Relaxed structures: SnWO5

In SnWO5, every Sn atom was replaced by Si, Ti or Ge. Each began in the structure of SnWO5, and the atoms and the lattice relaxed within its symmetry.

SnWO5 (Pm), unstable to distortion according to a learned potential, relaxed in PBEsol (GPAW):
{"group": "Pm", "cell": {"a": 3.793, "b": 3.767, "c": 6.724, "beta": 98.36}, "sites": [["O", "1a", 0.2389, 0, 0.9101], ["O", "1a", 0.3889, 0, 0.4858], ["O", "1a", 0.802, 0, 0.174], ["O", "1b", 0.3204, 0.5, 0.2049], ["O", "1b", 0.7741, 0.5, 0.7307], ["Sn", "1a", 0.6864, 0, 0.7766], ["W", "1a", 0.2894, 0, 0.218]]}
